Relaxed structures: Ag2S

In Ag2S, every S atom was replaced by O or Te. Each began in the structure of Ag2S, and the atoms and the lattice relaxed within its symmetry.

Ag2S (P212121), relaxed in r2SCAN+D3(BJ)-ATM:
{"group": "P2_12_12_1", "cell": {"a": 4.319, "b": 6.881, "c": 7.272}, "sites": [["Ag", "4a", 0.0103, 0.2264, 0.3575], ["Ag", "4a", 0.1539, 0.6117, 0.5436], ["S", "4a", 0.1212, 0.9962, 0.6572]]}

Ag2S (P212121), relaxed in HISS:
{"group": "P2_12_12_1", "cell": {"a": 4.241, "b": 6.915, "c": 7.591}, "sites": [["Ag", "4a", 0.0207, 0.224, 0.3528], ["Ag", "4a", 0.1266, 0.6095, 0.5514], ["S", "4a", 0.117, 0.9975, 0.644]]}

Ag2Te (P212121), relaxed in r2SCAN:
{"group": "P2_12_12_1", "cell": {"a": 4.533, "b": 7.561, "c": 8.155}, "sites": [["Ag", "4a", 0.0247, 0.7084, 0.1116], ["Ag", "4a", 0.2303, 0.3486, 0.082], ["Te", "4a", 0.1116, 0.9998, 0.6722]]}

Ag2Te (P212121), relaxed in PBEsol:
{"group": "P2_12_12_1", "cell": {"a": 4.449, "b": 7.474, "c": 7.954}, "sites": [["Ag", "4a", 0.034, 0.7043, 0.1113], ["Ag", "4a", 0.219, 0.3439, 0.0815], ["Te", "4a", 0.1122, 0.0006, 0.6796]]}

Ag2Te (P212121), relaxed in r2SCAN+D3(BJ)-ATM:
{"group": "P2_12_12_1", "cell": {"a": 4.495, "b": 7.538, "c": 8.092}, "sites": [["Ag", "4a", 0.0257, 0.7076, 0.1123], ["Ag", "4a", 0.2309, 0.3483, 0.0805], ["Te", "4a", 0.1124, 0.9997, 0.674]]}

Ag2Te (P212121), relaxed in HISS:
{"group": "P2_12_12_1", "cell": {"a": 4.578, "b": 7.413, "c": 8.305}, "sites": [["Ag", "4a", 0.0384, 0.2337, 0.3867], ["Ag", "4a", 0.2099, 0.6256, 0.5711], ["Te", "4a", 0.1171, 0.9968, 0.6581]]}
